NaLi3O2 (Pn-3m)

NaLi3O2 was built from Li2O (Fm-3m) by replacing 25% of the Li by Na in an ordered pattern.

The geometry is from PBEsol (Quantum ESPRESSO, 40 Ry cutoff) under symmetry constraints. Single-point runs followed with the hybrid HSE06@PBE (GPAW). Values from the machine-learned potential PET-OMAD-S follow a separate relaxation.

Computing times, on virtual CPUs of a shared server
Method | k-points | One run
PBEsol (Quantum ESPRESSO) | 6×6×6 | 96 s on 1 CPU
HSE06@PBE (GPAW) | 3×3×3 | not given
PET-OMAD-S | n/a | under 1 s on 1 CPU
One run is the wall time to compute the 12-atom cell from scratch, at fixed geometry with those k-points, plus any analysis of its bands, orbitals and charges, which differs between methods.

A machine-learned potential finds that this structure, once disturbed, distorts and gains at least 45 meV per atom.

The crystal is cubic (Pn-3m). Its primitive cell in JSON:
{"lattice_angstrom": [[0.0, -4.9246, 0.0], [0.0, 0.0, 4.9246], [-4.9246, 0.0, 0.0]], "species": ["Na", "Na", "Li", "Li", "Li", "Li", "Li", "Li", "O", "O", "O", "O"], "fractional": [[0.25, 0.75, 0.25], [0.75, 0.25, 0.75], [0.25, 0.25, 0.75], [0.75, 0.75, 0.75], [0.75, 0.25, 0.25], [0.75, 0.75, 0.25], [0.25, 0.25, 0.25], [0.25, 0.75, 0.75], [0.0, 0.0, 0.0], [0.0, 0.5, 0.5], [0.5, 0.0, 0.5], [0.5, 0.5, 0.0]]}

Property | Method and value
Band gap (eV) | PBEsol gives 3.81, HSE06@PBE gives 5.48
Formation energy (eV/atom) | PBEsol gives −1.579
Volume per atom (Å³) | PBEsol gives 9.95, PET-OMAD-S gives 9.92
Harmonic-mean electron mass (m_e) | PBEsol gives 0.536

In PBEsol the gap is direct in this ordered cell; the valence edge is mainly O p; the conduction edge is mainly Li s, O s and Na s.

At 0 K, PBEsol finds it unstable, with imaginary vibration at the zone centre (down to 87i cm⁻¹).